Relaxed structures: WSe2

Biaxial strain was applied to WSe2 in the (0001) plane. Positive strain is tensile. The atoms and the rest of the lattice relaxed, so that the only stress is the imposed one.

WSe2 (P63/mmc), +4.5% biaxial strain in the (0001) plane, relaxed in PBE+D3(BJ) (VASP):
{"group": "P6_3/mmc", "cell": {"a": 3.428, "c": 12.581}, "sites": [["Se", "4f", "1/3", "2/3", 0.1202], ["W", "2d", "1/3", "2/3", 0.75]]}

WSe2 (P63/mmc), +4.5% biaxial strain in the (0001) plane, other dimensions held, relaxed in PBE+D3(BJ) (VASP):
{"group": "P6_3/mmc", "cell": {"a": 3.428, "c": 12.784}, "sites": [["Se", "4f", "1/3", "2/3", 0.122], ["W", "2d", "1/3", "2/3", 0.75]]}
